Crystal record: Hf2VNiSi4 (Pm)

This crystal was built from Hf2TiNiSi4 (Pm; itself made from TiSi by substitution) by replacing Ti by V.

Method
Structure relaxed by r2SCAN in the program VASP. Relaxed separately: PBEsol (GPAW) and the machine-learned potential PET-OMat-S.

Computing times, on virtual CPUs of a shared Intel Xeon server
Method | k-points | One run
r2SCAN (VASP) | 8×10×6 | not given
PBEsol (GPAW) | 8×10×6 | 3.6 min on 8 CPUs
LAK (VASP) | 8×10×6 | not given
PET-OMat-S | n/a | under 1 s on 1 CPU
One run is the wall time to compute the 8-atom cell from scratch, at fixed geometry with those k-points, plus any analysis of its bands, orbitals and charges, which differs between methods.

The properties listed below are for a state with no moment on Ni. The density of states is a broadened average over interpolated bands, and can be 20% or more from the value at the Fermi level itself.

Structure
The crystal is monoclinic, Pm (No. 6), with a = 4.860 Å, b = 3.704 Å, c = 6.919 Å, β = 98.0°. Its sites are Si 1b (0.797, 1/2, 0.506), 1a (0.069, 0, 0.437), 1a (0.405, 0, 0.959), 1b (0.723, 1/2, 0.013); V 1a (0.888, 0, 0.786); Ni 1a (0.545, 0, 0.434); Hf 1b (0.344, 1/2, 0.680), 1b (0.228, 1/2, 0.185).

Stability
At 0 K, PET-OMat-S finds no imaginary vibration in a supercell of 32 atoms.

Properties
Method | Formation energy (eV/atom) | Volume per atom (Å³) | Bulk modulus (GPa) | Density of states at E_F (states/eV per atom)
r2SCAN | −0.431 | 15.42 | n/a | 0.52
PBEsol | −0.486 | 15.09 | n/a | 0.49
PET-OMat-S | −0.413 | 15.66 | 128 | n/a

It has no band gap in r2SCAN, and the states at the Fermi level are mainly V d and Hf d.